Crystal record: YNbSi2 (Pmc21)

YNbSi2 was derived from ScNbSi2 (Pmc21; itself made from TiSi by substitution) by replacing Sc by Y.

The geometry is from PBE (420 eV cutoff) under symmetry constraints. Values from the machine-learned potential PET-OMAD-S follow a separate relaxation.

Computing times, on virtual CPUs of a shared Intel Xeon (Granite Rapids) server
Method | k-points | One run
PBE | 11×8×6 | 2.4 min on 1 CPU
r2SCAN+SOC | 11×8×6 | 8.8 min on 4 CPUs
PET-OMAD-S | n/a | under 1 s on 1 CPU
One run is the wall time to compute the 8-atom cell from scratch, at fixed geometry with those k-points, plus any analysis of its bands, orbitals and charges, which differs between methods.

The density of states is a broadened average over interpolated bands, and can be 20% or more from the value at the Fermi level itself.

The crystal is orthorhombic (Pmc21). Its primitive cell in JSON:
{"lattice_angstrom": [[3.8168, 0.0, 0.0], [0.0, 5.3919, 0.0], [0.0, 0.0, 7.0507]], "species": ["Si", "Si", "Si", "Si", "Y", "Y", "Nb", "Nb"], "fractional": [[0.0, 0.6314, 0.5382], [0.5, 0.8922, 0.4568], [0.5, 0.1078, 0.9568], [0.0, 0.3686, 0.0382], [0.5, 0.3754, 0.3261], [0.5, 0.6246, 0.8261], [0.0, 0.1229, 0.6789], [0.0, 0.8771, 0.1789]]}

Property | Method and value
Formation energy (eV/atom) | PBE gives −0.624, PET-OMAD-S gives −0.700
Volume per atom (Å³) | PBE gives 18.14, PET-OMAD-S gives 17.63
Bulk modulus (GPa) | PET-OMAD-S gives 126
Density of states at E_F (states/eV per atom) | PBE gives 0.29

It has no band gap in PBE.

At 0 K, PET-OMAD-S finds no imaginary vibration in a supercell of 64 atoms.